Relaxed structures: C10H15N3O8

Hydrostatic pressure was applied to C10H15N3O8. The atoms and the lattice relaxed at each pressure.

C10H15N3O8 (P1), at 2 GPa, relaxed in HSE06+D3 (VASP):
36
Lattice="5.0182 0.0368 -0.2208 1.1454 7.5689 0.0844 1.8877 2.4394 7.3862" pbc="T T T"
H 3.858 2.9 0.007
C 1.522 6.436 0.218
H 1.353 7.498 0.182
H 3.133 0.424 0.438
C 1.412 4.29 0.677
N 5.878 5.558 0.69
H 1.043 3.406 1.161
O 3.505 0.611 1.322
H 5.096 5.767 1.339
H 1.626 1.209 1.99
O 3.811 5.814 2.384
C 3.654 8.209 2.386
H 3.304 4.489 2.797
C 3.186 6.827 2.817
O 4.937 2.718 2.908
O 2.892 3.598 3.12
C 3.744 2.609 3.157
C 3.105 1.298 3.553
O 2.227 6.772 3.613
H 5.958 7.857 3.753
H 5.667 3.984 3.945
H 6.337 5.512 4.1
H 2.283 1.507 4.24
O 5.155 8.033 4.288
N 5.932 4.714 4.623
H 4.103 5.699 4.87
H 6.699 4.344 5.221
C 4.8 5.122 5.468
C 4.109 3.899 6.049
O 4.782 2.836 6.102
H 6.161 6.582 6.23
H 5.035 8.767 6.348
O 2.955 4.059 6.504
C 5.334 5.987 6.617
N 4.364 8.258 6.931
C 4.333 6.911 7.194

C10H15N3O8 (P1), at 2 GPa, relaxed in rVV10 (our DFT code):
36
Lattice="5.0116 0.0648 -0.2928 1.1848 7.6455 0.0889 1.7907 2.4931 7.3535" pbc="T T T"
H 3.896 2.933 -0.009
C 1.548 6.512 0.196
H 1.379 7.58 0.158
H 3.102 0.403 0.386
N 5.892 5.653 0.608
C 1.441 4.346 0.67
H 1.067 3.457 1.157
O 3.485 0.634 1.265
H 5.105 5.865 1.266
H 1.576 1.235 1.918
O 3.811 5.892 2.333
C 3.646 8.312 2.339
O 4.888 2.768 2.796
H 3.271 4.563 2.797
C 3.182 6.916 2.779
C 3.7 2.662 3.115
O 2.844 3.675 3.152
C 3.055 1.34 3.513
O 2.231 6.855 3.604
H 5.972 7.986 3.706
H 5.59 4.081 3.843
H 6.269 5.624 4.011
H 2.226 1.541 4.205
O 5.162 8.14 4.262
N 5.861 4.813 4.531
H 4.013 5.799 4.818
H 6.634 4.432 5.129
C 4.722 5.215 5.408
O 4.697 2.882 5.96
C 4.039 3.972 5.988
H 6.111 6.676 6.17
H 4.978 8.886 6.27
O 2.906 4.145 6.529
C 5.276 6.084 6.565
N 4.302 8.378 6.869
C 4.273 7.02 7.145

C10H15N3O8 (P1), at 2 GPa, relaxed in r2SCAN+D3(BJ) (our DFT code):
36
Lattice="4.9808 0.0644 -0.302 1.1763 7.5555 0.0607 1.7644 2.4391 7.3146" pbc="T T T"
H 3.887 2.912 -0.045
H 1.361 7.512 0.147
C 1.538 6.453 0.182
H 3.053 0.387 0.385
N 5.866 5.597 0.582
C 1.445 4.302 0.651
H 1.08 3.417 1.134
H 5.087 5.801 1.237
O 3.436 0.607 1.254
H 1.548 1.204 1.914
O 3.794 5.8 2.303
C 3.607 8.196 2.294
C 3.157 6.807 2.736
O 4.844 2.707 2.776
H 3.256 4.496 2.775
C 3.668 2.613 3.096
O 2.831 3.621 3.135
C 3.025 1.301 3.49
O 2.213 6.745 3.549
H 5.913 7.869 3.636
H 5.544 4.006 3.814
H 6.213 5.536 3.967
H 2.203 1.499 4.18
O 5.115 8.013 4.189
N 5.811 4.737 4.49
H 3.975 5.716 4.768
H 6.58 4.367 5.083
C 4.682 5.139 5.354
O 4.658 2.83 5.908
C 4.007 3.907 5.938
H 6.056 6.597 6.101
H 4.923 8.786 6.221
O 2.889 4.081 6.477
C 5.235 6.003 6.5
N 4.257 8.275 6.814
C 4.237 6.926 7.086

C10H15N3O8 (P1), at 4 GPa, relaxed in HSE06+D3 (VASP):
36
Lattice="4.8672 0.0563 -0.3151 1.1382 7.5547 0.1093 1.6942 2.4899 7.2225" pbc="T T T"
H 3.801 2.867 0
H 1.324 7.479 0.15
C 1.486 6.417 0.196
H 3.041 0.402 0.349
N 5.698 5.567 0.59
C 1.383 4.279 0.684
O 3.395 0.631 1.228
H 1.016 3.402 1.179
H 4.928 5.783 1.249
H 1.496 1.231 1.835
O 3.681 5.844 2.308
C 3.513 8.233 2.289
O 4.752 2.751 2.714
C 3.057 6.858 2.735
H 3.165 4.549 2.754
C 3.579 2.657 3.047
O 2.757 3.667 3.112
C 2.939 1.349 3.435
O 2.111 6.799 3.546
H 5.772 7.879 3.65
H 5.395 4.048 3.751
H 6.046 5.581 3.914
H 2.107 1.554 4.109
O 4.982 8.076 4.2
N 5.65 4.777 4.431
H 3.82 5.747 4.738
H 6.421 4.407 5.024
C 4.538 5.165 5.302
O 4.526 2.86 5.838
C 3.876 3.935 5.879
H 5.922 6.595 6.062
H 4.793 8.775 6.145
O 2.764 4.097 6.432
C 5.091 6.011 6.451
N 4.127 8.282 6.746
C 4.102 6.942 7.029

C10H15N3O8 (P1), at 4 GPa, relaxed in rVV10 (our DFT code):
36
Lattice="4.8728 0.0813 -0.3673 1.1781 7.6222 0.1319 1.6305 2.552 7.2236" pbc="T T T"
H 3.845 2.885 -0.005
C 1.519 6.477 0.201
H 1.361 7.546 0.16
H 3.048 0.39 0.325
N 5.727 5.64 0.546
C 1.414 4.317 0.689
O 3.407 0.665 1.2
H 1.039 3.432 1.179
H 4.951 5.859 1.214
H 1.475 1.27 1.776
O 3.696 5.922 2.29
C 3.53 8.337 2.28
O 4.717 2.818 2.653
C 3.068 6.948 2.725
H 3.141 4.627 2.774
C 3.547 2.719 3.034
O 2.717 3.745 3.152
C 2.904 1.398 3.418
O 2.122 6.886 3.554
H 5.803 8.01 3.645
H 5.344 4.15 3.688
H 6.009 5.695 3.87
H 2.061 1.589 4.096
O 5.005 8.181 4.217
N 5.611 4.876 4.383
H 3.765 5.848 4.734
H 6.388 4.49 4.971
C 4.495 5.258 5.289
O 4.486 2.915 5.771
C 3.84 4.007 5.864
H 5.908 6.688 6.048
H 4.783 8.897 6.138
C 5.071 6.105 6.446
O 2.74 4.172 6.472
N 4.108 8.398 6.745
C 4.081 7.045 7.031

C10H15N3O8 (P1), at 4 GPa, relaxed in r2SCAN+D3(BJ) (our DFT code):
36
Lattice="4.8398 0.0798 -0.3747 1.1661 7.5375 0.0925 1.6054 2.4884 7.1777" pbc="T T T"
H 3.829 2.865 -0.039
H 1.34 7.485 0.134
C 1.507 6.425 0.176
H 2.984 0.372 0.317
N 5.697 5.592 0.514
C 1.416 4.281 0.667
O 3.348 0.631 1.182
H 1.049 3.402 1.158
H 4.928 5.804 1.179
H 1.44 1.232 1.775
C 3.483 8.219 2.223
O 3.676 5.83 2.254
O 4.673 2.75 2.622
H 3.129 4.554 2.743
C 3.038 6.839 2.674
C 3.516 2.663 3.007
O 2.707 3.685 3.126
C 2.875 1.353 3.394
O 2.098 6.775 3.49
H 5.739 7.887 3.563
H 5.298 4.069 3.651
H 5.953 5.601 3.818
H 2.041 1.546 4.069
O 4.953 8.053 4.132
N 5.561 4.794 4.333
H 3.729 5.761 4.674
H 6.333 4.418 4.918
C 4.455 5.176 5.225
O 4.441 2.856 5.708
C 3.806 3.938 5.803
H 5.856 6.598 5.975
H 4.727 8.787 6.069
O 2.721 4.105 6.41
C 5.028 6.016 6.374
N 4.063 8.29 6.674
C 4.044 6.946 6.961
